Ca4Pd (Pm-3m)

This crystal was derived from Ca4Ni (Pm-3m) by replacing Ni by Pd.

Method
Our DFT code relaxed the cell in r2SCAN, with our DFT code's soft PAW datasets, plane waves to 500 eV, Gaussian smearing of 0.1 eV. A copy was also relaxed with the hybrid HSE06 (our DFT code), PBEsol (our DFT code) and the machine-learned potential PET-OMat-S.

Computing times, on virtual CPUs of a shared Intel Xeon server
Method | k-points | One run
r2SCAN (our DFT code) | 7×7×7 | 69 s on 1 CPU
r2SCAN (VASP) | 7×7×7 | not given
PBEsol (our DFT code) | 7×7×7 | 29 s on 1 CPU
LAK (VASP) | 7×7×7 | not given
SCAN+rVV10 (VASP) | 7×7×7 | not given
HISS (our DFT code) | 6×6×6 | 80 s on 4 CPUs
HSE06 (our DFT code) | 6×6×6 | 61 s on 4 CPUs
PET-OMat-S | n/a | under 1 s on 1 CPU
One run is the wall time to compute the 5-atom cell from scratch, at fixed geometry with those k-points, plus any analysis of its bands, orbitals and charges, which differs between methods.

HSE06 tends to make a metal's bands too wide and its moments too large, so a GGA is often nearer to measurement. The density of states is a broadened average over interpolated bands, and can be 20% or more from the value at the Fermi level itself.

Properties
Property | Method and value
Formation energy (eV/atom) | r2SCAN gives −0.298, HSE06 gives −0.324, PBEsol gives −0.270, PET-OMat-S gives −0.296
Volume per atom (Å³) | r2SCAN gives 36.79, HSE06 gives 37.70, PBEsol gives 35.39, PET-OMat-S gives 36.88
Bulk modulus (GPa) | HSE06 gives 25, PBEsol gives 27, PET-OMat-S gives 25
Density of states at E_F (states/eV per atom) | r2SCAN gives 0.69, HSE06 gives 0.58, PBEsol gives 0.69
Shear modulus (GPa) | PBEsol gives 14, PET-OMat-S gives 14
Debye temperature from elasticity (K) | PBEsol gives 242, PET-OMat-S gives 244
Highest phonon at Γ (cm⁻¹) | r2SCAN gives 205, HSE06 gives 197, PBEsol gives 210, PET-OMat-S gives 214

It has no band gap in r2SCAN. It has none in HISS or HSE06 either.

Stability
At 0 K, r2SCAN finds no imaginary vibration at the zone centre.

Structure
The crystal is cubic (Pm-3m). Its primitive cell in JSON:
{"lattice_angstrom": [[5.6873, 0.0, 0.0], [0.0, 5.6873, 0.0], [0.0, 0.0, 5.6873]], "species": ["Ca", "Ca", "Ca", "Ca", "Pd"], "fractional": [[0.0, 0.0, 0.0], [0.0, 0.5, 0.5], [0.5, 0.0, 0.5], [0.5, 0.5, 0.0], [0.5, 0.5, 0.5]]}